Relaxed structures: In4Al2NP5

In In4Al2NP5, every P atom was replaced by As or Sb. Each began in the structure of In4Al2NP5, and the atoms and the lattice relaxed within its symmetry.

In4Al2NP5 (Pm), relaxed in MS-B86bl (VASP):
{"group": "Pm", "cell": {"a": 6.901, "b": 3.987, "c": 9.778, "beta": 90.22}, "sites": [["Al", "1a", 0.3378, 0, 0.6745], ["Al", "1b", 0.8288, 0.5, 0.6601], ["In", "1a", 0.667, 0, 0.3063], ["In", "1a", 0.97, 0, 0.001], ["In", "1b", 0.1655, 0.5, 0.3435], ["In", "1b", 0.5285, 0.5, 0.0128], ["N", "1a", 0.667, 0, 0.0807], ["P", "1a", 0.3444, 0, 0.4322], ["P", "1a", 0.9957, 0, 0.7359], ["P", "1b", 0.1674, 0.5, 0.0855], ["P", "1b", 0.5056, 0.5, 0.7495], ["P", "1b", 0.8225, 0.5, 0.4181]]}

In4Al2NP5 (Pm), relaxed in HISS (our DFT code):
{"group": "Pm", "cell": {"a": 6.819, "b": 3.938, "c": 9.656, "beta": 90.26}, "sites": [["Al", "1a", 0.3379, 0, 0.6751], ["Al", "1b", 0.8292, 0.5, 0.6592], ["In", "1a", 0.6657, 0, 0.3055], ["In", "1a", 0.9689, 0, 0.0023], ["In", "1b", 0.1657, 0.5, 0.3432], ["In", "1b", 0.5289, 0.5, 0.0126], ["N", "1a", 0.6672, 0, 0.0808], ["P", "1a", 0.3441, 0, 0.4319], ["P", "1a", 0.9955, 0, 0.7374], ["P", "1b", 0.1679, 0.5, 0.0852], ["P", "1b", 0.5067, 0.5, 0.7506], ["P", "1b", 0.8222, 0.5, 0.4163]]}

In4Al2NP5 (Pm), relaxed in rev-vdW-DF2 (CP2K):
{"group": "Pm", "cell": {"a": 6.914, "b": 3.992, "c": 9.802, "beta": 90.26}, "sites": [["Al", "1a", 0.3375, 0, 0.6754], ["Al", "1b", 0.829, 0.5, 0.6601], ["In", "1a", 0.666, 0, 0.3059], ["In", "1a", 0.9703, 0, 0.0013], ["In", "1b", 0.1651, 0.5, 0.3436], ["In", "1b", 0.5292, 0.5, 0.0115], ["N", "1a", 0.6668, 0, 0.0802], ["P", "1a", 0.3445, 0, 0.4338], ["P", "1a", 0.9956, 0, 0.7356], ["P", "1b", 0.1686, 0.5, 0.0855], ["P", "1b", 0.5059, 0.5, 0.7484], ["P", "1b", 0.8216, 0.5, 0.4189]]}

In4Al2NAs5 (Pm), relaxed in HSE06 (our DFT code):
{"group": "Pm", "cell": {"a": 7.067, "b": 4.08, "c": 10.002, "beta": 90.34}, "sites": [["Al", "1a", 0.3381, 0, 0.6769], ["Al", "1b", 0.8288, 0.5, 0.6582], ["As", "1a", 0.347, 0, 0.4321], ["As", "1a", 0.9947, 0, 0.7381], ["As", "1b", 0.1684, 0.5, 0.0848], ["As", "1b", 0.5079, 0.5, 0.7528], ["As", "1b", 0.8195, 0.5, 0.4139], ["In", "1a", 0.666, 0, 0.2985], ["In", "1a", 0.962, 0, 0.0049], ["In", "1b", 0.1652, 0.5, 0.3437], ["In", "1b", 0.535, 0.5, 0.0158], ["N", "1a", 0.6674, 0, 0.0803]]}

In4Al2NAs5 (Pm), relaxed in HISS (our DFT code):
{"group": "Pm", "cell": {"a": 7.024, "b": 4.055, "c": 9.938, "beta": 90.33}, "sites": [["Al", "1a", 0.3381, 0, 0.6772], ["Al", "1b", 0.8288, 0.5, 0.6579], ["As", "1a", 0.3465, 0, 0.4318], ["As", "1a", 0.9945, 0, 0.7385], ["As", "1b", 0.1684, 0.5, 0.0845], ["As", "1b", 0.5081, 0.5, 0.7534], ["As", "1b", 0.8199, 0.5, 0.4131], ["In", "1a", 0.6656, 0, 0.2989], ["In", "1a", 0.962, 0, 0.0049], ["In", "1b", 0.1654, 0.5, 0.3433], ["In", "1b", 0.5349, 0.5, 0.0159], ["N", "1a", 0.6678, 0, 0.0807]]}

In4Al2NAs5 (Pm), relaxed in rev-vdW-DF2 (CP2K):
{"group": "Pm", "cell": {"a": 7.158, "b": 4.126, "c": 10.137, "beta": 90.3}, "sites": [["Al", "1a", 0.3377, 0, 0.6775], ["Al", "1b", 0.8282, 0.5, 0.6588], ["As", "1a", 0.3478, 0, 0.4332], ["As", "1a", 0.9945, 0, 0.7372], ["As", "1b", 0.1692, 0.5, 0.0843], ["As", "1b", 0.5072, 0.5, 0.7521], ["As", "1b", 0.8192, 0.5, 0.4154], ["In", "1a", 0.6665, 0, 0.298], ["In", "1a", 0.962, 0, 0.0045], ["In", "1b", 0.1646, 0.5, 0.3431], ["In", "1b", 0.5362, 0.5, 0.016], ["N", "1a", 0.667, 0, 0.0799]]}

In4Al2NSb5 (Pm), relaxed in MS-B86bl (VASP):
{"group": "Pm", "cell": {"a": 7.606, "b": 4.366, "c": 10.736, "beta": 90.23}, "sites": [["Al", "1a", 0.3365, 0, 0.6814], ["Al", "1b", 0.8271, 0.5, 0.6557], ["In", "1a", 0.6665, 0, 0.2849], ["In", "1a", 0.9456, 0, 0.013], ["In", "1b", 0.1659, 0.5, 0.339], ["In", "1b", 0.5506, 0.5, 0.0246], ["N", "1a", 0.6676, 0, 0.0805], ["Sb", "1a", 0.3516, 0, 0.4298], ["Sb", "1a", 0.9911, 0, 0.7437], ["Sb", "1b", 0.1696, 0.5, 0.0808], ["Sb", "1b", 0.5096, 0.5, 0.7595], ["Sb", "1b", 0.8183, 0.5, 0.407]]}

In4Al2NSb5 (Pm), relaxed in HSE06 (our DFT code):
{"group": "Pm", "cell": {"a": 7.552, "b": 4.349, "c": 10.65, "beta": 90.39}, "sites": [["Al", "1a", 0.3374, 0, 0.6817], ["Al", "1b", 0.8279, 0.5, 0.6549], ["In", "1a", 0.6655, 0, 0.2849], ["In", "1a", 0.9457, 0, 0.0118], ["In", "1b", 0.1653, 0.5, 0.3414], ["In", "1b", 0.5489, 0.5, 0.0239], ["N", "1a", 0.6691, 0, 0.0807], ["Sb", "1a", 0.3513, 0, 0.4306], ["Sb", "1a", 0.9917, 0, 0.7424], ["Sb", "1b", 0.1687, 0.5, 0.0821], ["Sb", "1b", 0.5111, 0.5, 0.7591], ["Sb", "1b", 0.8174, 0.5, 0.4065]]}

In4Al2NSb5 (Pm), relaxed in HISS (our DFT code):
{"group": "Pm", "cell": {"a": 7.503, "b": 4.33, "c": 10.583, "beta": 90.45}, "sites": [["Al", "1a", 0.3379, 0, 0.682], ["Al", "1b", 0.8284, 0.5, 0.6542], ["In", "1a", 0.6652, 0, 0.2852], ["In", "1a", 0.9457, 0, 0.0115], ["In", "1b", 0.1659, 0.5, 0.3421], ["In", "1b", 0.5474, 0.5, 0.0235], ["N", "1a", 0.6695, 0, 0.0811], ["Sb", "1a", 0.3508, 0, 0.4304], ["Sb", "1a", 0.9917, 0, 0.7425], ["Sb", "1b", 0.168, 0.5, 0.0827], ["Sb", "1b", 0.5119, 0.5, 0.7594], ["Sb", "1b", 0.8175, 0.5, 0.4054]]}

In4Al2NSb5 (Pm), relaxed in rev-vdW-DF2 (CP2K):
{"group": "Pm", "cell": {"a": 7.653, "b": 4.388, "c": 10.814, "beta": 90.17}, "sites": [["Al", "1a", 0.3365, 0, 0.6823], ["Al", "1b", 0.8254, 0.5, 0.6564], ["In", "1a", 0.6657, 0, 0.2841], ["In", "1a", 0.946, 0, 0.0119], ["In", "1b", 0.1636, 0.5, 0.3373], ["In", "1b", 0.5559, 0.5, 0.0259], ["N", "1a", 0.6687, 0, 0.0804], ["Sb", "1a", 0.3503, 0, 0.4314], ["Sb", "1a", 0.9906, 0, 0.7422], ["Sb", "1b", 0.1724, 0.5, 0.0789], ["Sb", "1b", 0.5089, 0.5, 0.7602], ["Sb", "1b", 0.8161, 0.5, 0.4089]]}

In4Al2NAs5 (Pm), held on the lattice of In4Al2NP5, relaxed in HSE06 (our DFT code):
{"group": "Pm", "cell": {"a": 6.856, "b": 3.96, "c": 9.711, "beta": 90.27}, "sites": [["Al", "1a", 0.3389, 0, 0.6799], ["Al", "1b", 0.828, 0.5, 0.6583], ["As", "1a", 0.3486, 0, 0.4349], ["As", "1a", 0.9953, 0, 0.7364], ["As", "1b", 0.1707, 0.5, 0.084], ["As", "1b", 0.5078, 0.5, 0.7546], ["As", "1b", 0.8161, 0.5, 0.4143], ["In", "1a", 0.6638, 0, 0.2964], ["In", "1a", 0.9635, 0, 0.0026], ["In", "1b", 0.1642, 0.5, 0.3446], ["In", "1b", 0.537, 0.5, 0.0169], ["N", "1a", 0.6661, 0, 0.0772]]}

In4Al2NAs5 (Pm), held on the lattice of In4Al2NP5, relaxed in HISS (our DFT code):
{"group": "Pm", "cell": {"a": 6.82, "b": 3.938, "c": 9.657, "beta": 90.26}, "sites": [["Al", "1a", 0.3389, 0, 0.68], ["Al", "1b", 0.8283, 0.5, 0.6577], ["As", "1a", 0.3477, 0, 0.4347], ["As", "1a", 0.9952, 0, 0.737], ["As", "1b", 0.1704, 0.5, 0.0837], ["As", "1b", 0.5084, 0.5, 0.7549], ["As", "1b", 0.817, 0.5, 0.4134], ["In", "1a", 0.6633, 0, 0.2972], ["In", "1a", 0.9632, 0, 0.0027], ["In", "1b", 0.1648, 0.5, 0.344], ["In", "1b", 0.5366, 0.5, 0.0168], ["N", "1a", 0.6662, 0, 0.0779]]}

In4Al2NAs5 (Pm), held on the lattice of In4Al2NP5, relaxed in rev-vdW-DF2 (CP2K):
{"group": "Pm", "cell": {"a": 6.914, "b": 3.992, "c": 9.802, "beta": 90.26}, "sites": [["Al", "1a", 0.3387, 0, 0.6805], ["Al", "1b", 0.8268, 0.5, 0.6596], ["As", "1a", 0.3496, 0, 0.4359], ["As", "1a", 0.9953, 0, 0.735], ["As", "1b", 0.1722, 0.5, 0.0842], ["As", "1b", 0.5065, 0.5, 0.7543], ["As", "1b", 0.8139, 0.5, 0.4163], ["In", "1a", 0.6642, 0, 0.2951], ["In", "1a", 0.9653, 0, 0.0015], ["In", "1b", 0.1624, 0.5, 0.3449], ["In", "1b", 0.5384, 0.5, 0.0171], ["N", "1a", 0.6667, 0, 0.0756]]}
